Relaxed structures: Ag2CdSiSe2Te2

In Ag2CdSiSe2Te2, one Si atom in 4 was replaced by B, Ga or Bi. All runs used one cell of 32 atoms, in which the atoms and the lattice relaxed.

Ag2CdSiSe2Te2 (C2), relaxed in N12 (VASP):
{"group": "C2", "cell": {"a": 13.583, "b": 6.054, "c": 6.023, "beta": 115.27}, "sites": [["Ag", "4c", 0.2484, 0.9963, 0.2752], ["Cd", "2a", 0, 0.5029, 0], ["Se", "4c", 0.1122, 0.2335, 0.3862], ["Si", "2b", 0, 0.03, 0.5], ["Te", "4c", 0.1248, 0.7855, 0.8423]]}

Ag2CdSiSe2Te2 (C2), relaxed in r2SCAN+D3(BJ) (our DFT code):
{"group": "C2", "cell": {"a": 13.544, "b": 6.047, "c": 6.001, "beta": 114.85}, "sites": [["Ag", "4c", 0.2494, 0.986, 0.2842], ["Cd", "2a", 0, 0.5137, 0], ["Se", "4c", 0.1103, 0.2353, 0.3751], ["Si", "2b", 0, 0.033, 0.5], ["Te", "4c", 0.1273, 0.787, 0.8401]]}

B substituting for Si in Ag2CdSiSe2Te2 (C2), 1 in 4, relaxed in r2SCAN (our DFT code):
32
Lattice="2.5675 6.0046 -5.4106 -2.5675 6.0046 5.4106 13.6065 0 0.0966" pbc="T T T"
Ag 5.284 5.852 -3.766
Se 9.711 4.326 -3.282
Se 3.132 7.387 -3.326
B 8.087 3.209 -2.657
Si 1.284 6.176 -2.705
Se 6.463 4.326 -2.032
Se 13.042 7.387 -1.988
Ag 4.261 3.026 -1.564
Ag 10.89 5.852 -1.548
Ag 4.159 8.892 -1.404
Te 8.813 1.816 -0.942
Te 2.161 4.717 -0.822
Te 8.965 7.729 -0.781
Te 2.125 10.714 -0.826
Cd 0.028 3.043 0.02
Cd 6.794 6.06 0.034
Cd 6.813 0.055 0.062
Cd 13.579 9.048 0.077
Te 4.642 1.725 0.877
Te 11.482 4.709 0.923
Te 11.446 10.722 0.919
Te 4.793 7.821 1.038
Ag 9.447 2.888 1.501
Ag 2.756 6.056 1.542
Ag 9.345 9.031 1.661
Se 7.353 4.404 2.122
Se 0.541 7.427 2.07
Si -1.284 6.19 2.705
Si 5.52 3.186 2.754
Se 3.686 4.404 3.385
Se 10.498 7.427 3.437
Ag 8.283 6.056 3.965

B substituting for Si in Ag2CdSiSe2Te2 (C2), 1 in 4, relaxed in PBEsol (our DFT code):
32
Lattice="2.5538 5.9566 -5.3782 -2.5538 5.9566 5.3782 13.3793 0 0.0225" pbc="T T T"
Ag 5.218 5.806 -3.775
Se 9.587 4.293 -3.305
Se 3.14 7.336 -3.309
B 7.967 3.185 -2.678
Si 1.277 6.13 -2.689
Se 6.346 4.293 -2.051
Se 12.793 7.336 -2.046
Ag 4.192 2.99 -1.571
Ag 10.715 5.806 -1.581
Ag 4.1 8.822 -1.414
Te 8.684 1.8 -0.978
Te 2.156 4.669 -0.811
Te 8.845 7.663 -0.807
Te 2.113 10.612 -0.815
Cd 6.695 0.066 0.03
Cd 0.036 3.023 0.023
Cd 6.684 6.023 -0.008
Cd 13.343 8.979 -0.001
Te 4.534 1.706 0.829
Te 11.266 4.656 0.837
Te 11.223 10.626 0.833
Te 4.695 7.757 1
Ag 9.279 2.865 1.437
Ag 2.705 5.995 1.513
Ag 9.187 8.947 1.593
Se 0.559 7.376 2.042
Se 7.254 4.383 2.057
Si 5.413 3.169 2.7
Si -1.277 6.145 2.689
Se 3.571 4.383 3.344
Se 10.267 7.376 3.359
Ag 8.12 5.995 3.888

B substituting for Si in Ag2CdSiSe2Te2 (C2), 1 in 4, relaxed in N12 (VASP):
32
Lattice="2.5678 5.9765 -5.3861 -2.5678 5.9765 5.3861 13.5302 0 0.0591" pbc="T T T"
Ag 5.284 5.853 -3.803
Se 9.676 4.305 -3.265
Se 3.129 7.34 -3.286
B 8.049 3.195 -2.663
Si 1.284 6.138 -2.693
Se 6.422 4.305 -2.062
Se 12.969 7.34 -2.041
Ag 4.234 3.032 -1.533
Ag 10.814 5.853 -1.524
Ag 4.13 8.889 -1.388
Te 8.759 1.811 -0.958
Te 2.139 4.686 -0.822
Te 8.894 7.69 -0.798
Te 2.095 10.655 -0.825
Cd 6.78 0.036 0.034
Cd 0.032 2.997 0.02
Cd 6.75 6.013 0.025
Cd 13.499 8.973 0.04
Te 4.636 1.714 0.857
Te 11.435 4.678 0.884
Te 11.391 10.663 0.882
Te 4.771 7.787 1.017
Ag 9.4 2.913 1.447
Ag 2.739 6.048 1.491
Ag 9.296 9.008 1.592
Se 7.309 4.378 2.12
Se 0.536 7.382 2.085
Si 5.481 3.167 2.723
Si -1.284 6.153 2.693
Se 3.654 4.378 3.325
Se 10.426 7.382 3.36
Ag 8.224 6.048 3.954

B substituting for Si in Ag2CdSiSe2Te2 (C2), 1 in 4, relaxed in r2SCAN+D3(BJ) (our DFT code):
32
Lattice="2.5465 5.9643 -5.3745 -2.5465 5.9643 5.3745 13.5096 0 0.1026" pbc="T T T"
Ag 5.231 5.795 -3.724
Se 9.64 4.3 -3.275
Se 3.111 7.344 -3.324
Si 1.273 6.141 -2.687
B 8.028 3.192 -2.636
Se 6.416 4.3 -1.997
Se 12.945 7.344 -1.948
Ag 4.237 2.984 -1.568
Ag 10.825 5.795 -1.548
Ag 4.137 8.804 -1.407
Te 8.765 1.804 -0.936
Te 2.165 4.688 -0.821
Te 8.922 7.678 -0.774
Te 2.132 10.643 -0.824
Cd 0.026 3.056 0.018
Cd 6.748 6.045 0.036
Cd 6.761 0.081 0.066
Cd 13.483 9.02 0.084
Te 4.587 1.714 0.877
Te 11.377 4.679 0.927
Te 11.345 10.652 0.923
Te 4.744 7.768 1.039
Ag 9.373 2.84 1.51
Ag 2.731 5.995 1.548
Ag 9.273 8.948 1.671
Se 0.541 7.381 2.037
Se 7.307 4.376 2.094
Si 5.482 3.168 2.739
Si -1.273 6.154 2.687
Se 3.656 4.376 3.384
Se 10.422 7.381 3.44
Ag 8.232 5.995 3.929

B substituting for Si in Ag2CdSiSe2Te2 (C2), 1 in 4, relaxed in HSE06 (our DFT code):
32
Lattice="2.5763 5.9813 -5.4283 -2.5763 5.9813 5.4283 13.6952 0 0.1168" pbc="T T T"
Ag 5.315 5.85 -3.792
Se 9.764 4.3 -3.261
Se 3.135 7.356 -3.31
B 8.136 3.18 -2.656
Si 1.288 6.136 -2.714
Se 6.508 4.3 -2.05
Se 13.136 7.356 -2.001
Ag 4.276 3.039 -1.539
Ag 10.956 5.85 -1.519
Ag 4.184 8.897 -1.39
Te 8.841 1.815 -0.931
Te 2.144 4.695 -0.822
Te 8.993 7.697 -0.775
Te 2.104 10.67 -0.824
Cd 0.03 2.991 0.021
Cd 6.838 6.005 0.039
Cd 6.857 0.023 0.078
Cd 13.665 8.972 0.096
Te 4.702 1.716 0.892
Te 11.591 4.688 0.941
Te 11.551 10.677 0.938
Te 4.855 7.796 1.048
Ag 9.511 2.916 1.507
Ag 2.778 6.06 1.528
Ag 9.419 9.021 1.656
Se 0.534 7.395 2.097
Se 7.388 4.393 2.162
Si -1.288 6.152 2.714
Si 5.559 3.163 2.773
Se 3.731 4.393 3.383
Se 10.585 7.395 3.448
Ag 8.341 6.06 4.018

Ga substituting for Si in Ag2CdSiSe2Te2 (C2), 1 in 4, relaxed in r2SCAN (our DFT code):
32
Lattice="2.5986 6.061 -5.4579 -2.5986 6.061 5.4579 13.7732 0 0.0988" pbc="T T T"
Cd 9.577 6.09 -5.367
Ag 5.298 6.063 -3.885
Se 3.106 7.487 -3.389
Se 10.12 4.504 -3.324
Ga 8.186 3.216 -2.68
Si 1.299 6.231 -2.729
Se 6.252 4.504 -2.035
Se 13.266 7.487 -1.97
Ag 4.205 9.056 -1.552
Ag 4.176 3.017 -1.497
Ag 11.074 6.063 -1.474
Te 2.081 4.728 -0.836
Te 8.997 7.777 -0.784
Te 2.173 10.838 -0.843
Te 9.063 1.704 -0.726
Cd 6.795 6.09 0.008
Cd 0.078 9.115 0.025
Cd 13.695 3.054 0.074
Te 4.71 7.765 0.825
Te 4.776 1.716 0.883
Te 11.601 4.777 0.942
Te 11.693 10.789 0.935
Ag 2.719 6.003 1.549
Ag 9.597 9.078 1.596
Ag 9.568 2.995 1.651
Se 7.406 4.456 2.135
Se 0.554 7.461 2.12
Si -1.299 6.239 2.729
Si 5.587 3.206 2.778
Se 3.768 4.456 3.422
Se 10.621 7.461 3.437
Ag 8.456 6.003 4.008

Ga substituting for Si in Ag2CdSiSe2Te2 (C2), 1 in 4, relaxed in PBEsol (our DFT code):
32
Lattice="2.5852 6.015 -5.4283 -2.5852 6.015 5.4283 13.5452 0 0.0235" pbc="T T T"
Cd 9.444 6.046 -5.376
Ag 5.225 6.019 -3.891
Se 3.107 7.447 -3.382
Se 10.006 4.475 -3.35
Ga 8.065 3.197 -2.702
Si 1.293 6.189 -2.714
Se 6.124 4.475 -2.055
Se 13.023 7.447 -2.023
Ag 4.14 8.985 -1.561
Ag 4.103 2.989 -1.498
Ag 10.906 6.019 -1.514
Te 8.935 1.682 -0.756
Te 2.063 4.681 -0.824
Te 8.872 7.704 -0.811
Te 2.167 10.748 -0.831
Cd 13.459 3.035 -0.008
Cd 6.686 6.046 -0.029
Cd 0.086 9.05 0.032
Te 4.673 1.689 0.834
Te 4.61 7.697 0.78
Te 11.482 10.696 0.847
Te 11.378 4.733 0.855
Ag 2.666 5.95 1.515
Ag 9.442 9.004 1.521
Ag 9.406 2.97 1.584
Se 7.31 4.433 2.076
Se 0.577 7.412 2.104
Si 5.48 3.183 2.726
Si -1.293 6.197 2.714
Se 10.383 7.412 3.348
Se 3.65 4.433 3.375
Ag 8.294 5.95 3.936

Ga substituting for Si in Ag2CdSiSe2Te2 (C2), 1 in 4, relaxed in N12 (VASP):
32
Lattice="2.5962 6.0369 -5.435 -2.5962 6.0369 5.435 13.6889 0 0.0641" pbc="T T T"
Cd 9.537 6.042 -5.365
Ag 5.295 6.052 -3.915
Se 3.105 7.441 -3.355
Se 10.087 4.488 -3.313
Ga 8.143 3.217 -2.685
Si 1.298 6.201 -2.718
Se 6.198 4.488 -2.058
Se 13.181 7.441 -2.015
Ag 4.134 3.033 -1.461
Ag 10.99 6.052 -1.456
Ag 4.161 9.029 -1.519
Te 2.054 4.713 -0.83
Te 8.926 7.743 -0.801
Te 2.149 10.793 -0.847
Te 8.999 1.688 -0.745
Cd 13.616 3.022 0.049
Cd 6.749 6.042 -0.006
Cd 0.073 9.059 0.015
Te 4.69 7.725 0.809
Te 4.763 1.707 0.865
Te 11.54 4.756 0.912
Te 11.635 10.75 0.894
Ag 2.695 6.008 1.513
Ag 9.555 9.07 1.525
Ag 9.528 2.992 1.583
Se 7.366 4.423 2.13
Se 0.546 7.433 2.134
Si 5.546 3.188 2.75
Si -1.298 6.215 2.718
Se 3.727 4.423 3.369
Se 10.547 7.433 3.366
Ag 8.398 6.008 3.986

Ga substituting for Si in Ag2CdSiSe2Te2 (C2), 1 in 4, relaxed in r2SCAN+D3(BJ) (our DFT code):
32
Lattice="2.5781 6.0194 -5.422 -2.5781 6.0194 5.422 13.6791 0 0.105" pbc="T T T"
Ag 5.249 6.01 -3.848
Se 3.084 7.442 -3.385
Se 10.053 4.476 -3.312
Ga 8.129 3.2 -2.658
Si 1.289 6.192 -2.711
Se 6.205 4.476 -2.005
Se 13.173 7.442 -1.932
Ag 4.184 8.973 -1.56
Ag 4.15 2.976 -1.499
Ag 11.008 6.01 -1.469
Te 2.079 4.693 -0.832
Te 8.949 7.723 -0.776
Te 2.179 10.765 -0.841
Te 9.019 1.697 -0.721
Cd 6.749 6.072 0.013
Cd 0.086 9.078 0.03
Cd 6.93 0.053 0.092
Cd 13.593 3.059 0.075
Te 4.66 7.717 0.826
Te 4.73 1.703 0.881
Te 11.5 4.746 0.946
Te 11.6 10.713 0.937
Ag 2.698 5.94 1.552
Ag 9.529 8.995 1.604
Ag 9.496 2.954 1.666
Se 7.36 4.429 2.108
Se 0.558 7.41 2.091
Si -1.289 6.2 2.711
Si 5.55 3.187 2.763
Se 3.741 4.429 3.419
Se 10.543 7.41 3.436
Ag 8.403 5.94 3.975

Ga substituting for Si in Ag2CdSiSe2Te2 (C2), 1 in 4, relaxed in HSE06 (our DFT code):
32
Lattice="2.6104 6.0533 -5.47 -2.6104 6.0533 5.47 13.866 0 0.1132" pbc="T T T"
Cd 9.642 6.052 -5.37
Ag 5.33 6.082 -3.892
Se 3.11 7.483 -3.384
Se 10.176 4.488 -3.306
Ga 8.238 3.184 -2.678
Si 1.305 6.225 -2.735
Se 6.301 4.488 -2.051
Se 13.367 7.483 -1.973
Ag 4.2 3.037 -1.467
Ag 11.146 6.082 -1.465
Ag 4.214 9.073 -1.528
Te 2.072 4.729 -0.845
Te 9.027 7.763 -0.789
Te 2.149 10.823 -0.834
Te 9.102 1.691 -0.709
Cd 6.835 6.052 0.013
Cd 0.07 9.075 0.04
Cd 13.796 3.022 0.074
Te 4.764 7.744 0.822
Te 4.839 1.71 0.903
Te 11.717 4.77 0.947
Te 11.793 10.782 0.958
Ag 2.737 6.018 1.536
Ag 9.652 3.02 1.641
Ag 9.666 9.09 1.58
Se 7.449 4.449 2.164
Se 0.544 7.444 2.153
Si -1.305 6.212 2.735
Si 5.628 3.205 2.792
Se 3.807 4.449 3.42
Se 10.711 7.444 3.431
Ag 8.519 6.018 4.047

Bi substituting for Si in Ag2CdSiSe2Te2 (C2), 1 in 4, relaxed in r2SCAN (our DFT code):
32
Lattice="2.6388 6.125 -5.5023 -2.6388 6.125 5.5023 13.9027 0 0.0609" pbc="T T T"
Ag 5.292 6.208 -3.961
Se 10.588 4.681 -3.484
Se 3.099 7.615 -3.445
Si 1.319 6.337 -2.751
Bi 8.271 3.401 -2.721
Se 5.954 4.681 -1.957
Se 13.442 7.615 -1.996
Ag 4.219 9.178 -1.609
Ag 11.25 6.208 -1.48
Ag 4.04 2.959 -1.414
Te 2.033 4.795 -0.851
Te 2.207 10.979 -0.858
Te 9.038 7.79 -0.829
Te 9.307 1.612 -0.66
Cd 7.088 0.039 0.007
Cd 13.762 3.109 0.01
Cd 6.815 6.164 0.054
Cd 0.141 9.234 0.051
Te 4.596 7.737 0.721
Te 4.864 1.665 0.89
Te 11.695 4.854 0.919
Te 11.869 10.92 0.912
Ag 9.862 9.084 1.474
Ag 2.641 5.959 1.596
Ag 9.683 3.053 1.669
Se 7.45 4.458 2.123
Se 0.533 7.526 2.138
Si 5.632 3.196 2.782
Si -1.319 6.303 2.751
Se 3.813 4.458 3.44
Se 10.731 7.526 3.425
Ag 8.622 5.959 3.967

Bi substituting for Si in Ag2CdSiSe2Te2 (C2), 1 in 4, relaxed in PBEsol (our DFT code):
32
Lattice="2.6248 6.0849 -5.4799 -2.6248 6.0849 5.4799 13.6312 0 -0.0342" pbc="T T T"
Ag 5.211 6.144 -3.966
Se 10.441 4.653 -3.537
Se 3.098 7.581 -3.453
Bi 8.128 3.386 -2.757
Si 1.312 6.305 -2.74
Se 13.158 7.581 -2.061
Se 5.815 4.653 -1.977
Ag 4.135 9.102 -1.617
Ag 11.046 6.144 -1.548
Ag 3.966 2.93 -1.424
Te 8.9 7.726 -0.877
Te 2.201 10.902 -0.851
Te 2.021 4.761 -0.841
Te 9.137 1.59 -0.702
Cd 13.488 3.102 -0.091
Cd 6.929 0.039 -0.044
Cd 6.702 6.124 0.01
Cd 0.143 9.187 0.056
Te 4.494 7.675 0.667
Te 4.731 1.641 0.843
Te 11.431 4.817 0.817
Te 11.61 10.846 0.807
Ag 9.665 9.015 1.39
Ag 9.497 3.017 1.582
Ag 2.587 5.933 1.563
Se 7.338 4.436 2.057
Se 0.55 7.491 2.12
Si 5.503 3.183 2.723
Si -1.312 6.27 2.74
Se 10.456 7.491 3.325
Se 3.668 4.436 3.389
Ag 8.42 5.933 3.883

Bi substituting for Si in Ag2CdSiSe2Te2 (C2), 1 in 4, relaxed in N12 (VASP):
32
Lattice="2.6333 6.1113 -5.4912 -2.6333 6.1113 5.4912 13.7792 0 0.0155" pbc="T T T"
Ag 5.278 6.194 -3.996
Se 10.469 4.661 -3.462
Se 3.096 7.582 -3.426
Bi 8.206 3.317 -2.738
Si 1.317 6.323 -2.746
Se 13.317 7.582 -2.05
Se 5.944 4.661 -2.013
Ag 4.163 9.176 -1.59
Ag 11.135 6.194 -1.48
Ag 4.025 2.993 -1.413
Te 2.019 4.79 -0.862
Te 8.969 7.8 -0.856
Te 2.174 10.955 -0.866
Te 9.201 1.571 -0.64
Cd 6.987 0.01 0.008
Cd 13.657 3.089 -0.028
Cd 6.792 6.121 0.008
Cd 0.122 9.2 0.044
Te 4.579 7.682 0.656
Te 4.81 1.689 0.872
Te 11.605 4.844 0.881
Te 11.76 10.901 0.877
Ag 9.754 9.104 1.429
Ag 2.62 5.984 1.547
Ag 9.616 3.065 1.606
Se 7.392 4.45 2.117
Se 0.526 7.512 2.153
Si -1.317 6.293 2.746
Si 5.573 3.202 2.753
Se 3.754 4.45 3.39
Se 10.62 7.512 3.353
Ag 8.526 5.984 3.96

Bi substituting for Si in Ag2CdSiSe2Te2 (C2), 1 in 4, relaxed in r2SCAN+D3(BJ) (our DFT code):
32
Lattice="2.6235 6.0651 -5.4599 -2.6235 6.0651 5.4599 13.8272 0 0.063" pbc="T T T"
Ag 5.239 6.106 -3.897
Se 10.598 4.627 -3.524
Se 3.083 7.553 -3.442
Bi 8.225 3.486 -2.698
Si 1.312 6.29 -2.73
Se 13.368 7.553 -1.955
Se 5.853 4.627 -1.873
Ag 4.216 9.048 -1.601
Ag 11.212 6.106 -1.5
Ag 3.98 2.869 -1.373
Te 2.229 10.873 -0.859
Te 2.035 4.762 -0.837
Te 8.993 7.663 -0.836
Te 9.287 1.647 -0.72
Cd 7.091 0.084 -0.022
Cd 13.675 3.123 0.009
Cd 6.736 6.149 0.085
Cd 0.152 9.188 0.054
Te 4.54 7.712 0.783
Te 4.834 1.598 0.899
Te 11.599 4.808 0.922
Te 11.792 10.827 0.9
Ag 9.847 8.934 1.436
Ag 2.623 5.879 1.619
Ag 9.612 2.983 1.664
Se 7.406 4.401 2.087
Se 0.531 7.458 2.099
Si -1.312 6.249 2.73
Si 5.602 3.147 2.761
Se 3.797 4.401 3.436
Se 10.673 7.458 3.424
Ag 8.581 5.879 3.904
